Relaxed structures: Zr2CN

A uniaxial stress strained Zr2CN along [001]. Positive strain is tensile. The atoms and the rest of the lattice relaxed, so that the only stress is the imposed one.

Zr2CN (P4/mmm), -3% uniaxial strain along [001], relaxed in PBEsol (VASP):
{"group": "P4/mmm", "cell": {"a": 3.281, "c": 4.473}, "sites": [["C", "1a", 0, 0, 0], ["N", "1d", 0.5, 0.5, 0.5], ["Zr", "1b", 0, 0, 0.5], ["Zr", "1c", 0.5, 0.5, 0]]}

Zr2CN (P4/mmm), -1.5% uniaxial strain along [001], relaxed in PBEsol (VASP):
{"group": "P4/mmm", "cell": {"a": 3.272, "c": 4.542}, "sites": [["C", "1a", 0, 0, 0], ["N", "1d", 0.5, 0.5, 0.5], ["Zr", "1b", 0, 0, 0.5], ["Zr", "1c", 0.5, 0.5, 0]]}

Zr2CN (P4/mmm), +1.5% uniaxial strain along [001], relaxed in PBEsol (VASP):
{"group": "P4/mmm", "cell": {"a": 3.255, "c": 4.68}, "sites": [["C", "1a", 0, 0, 0], ["N", "1d", 0.5, 0.5, 0.5], ["Zr", "1b", 0, 0, 0.5], ["Zr", "1c", 0.5, 0.5, 0]]}

Zr2CN (P4/mmm), +3% uniaxial strain along [001], relaxed in PBEsol (VASP):
{"group": "P4/mmm", "cell": {"a": 3.248, "c": 4.749}, "sites": [["C", "1a", 0, 0, 0], ["N", "1d", 0.5, 0.5, 0.5], ["Zr", "1b", 0, 0, 0.5], ["Zr", "1c", 0.5, 0.5, 0]]}

Zr2CN (P4/mmm), +3% uniaxial strain along [001], other dimensions held, relaxed in PBEsol (VASP):
{"group": "P4/mmm", "cell": {"a": 3.263, "c": 4.749}, "sites": [["C", "1a", 0, 0, 0], ["N", "1d", 0.5, 0.5, 0.5], ["Zr", "1b", 0, 0, 0.5], ["Zr", "1c", 0.5, 0.5, 0]]}
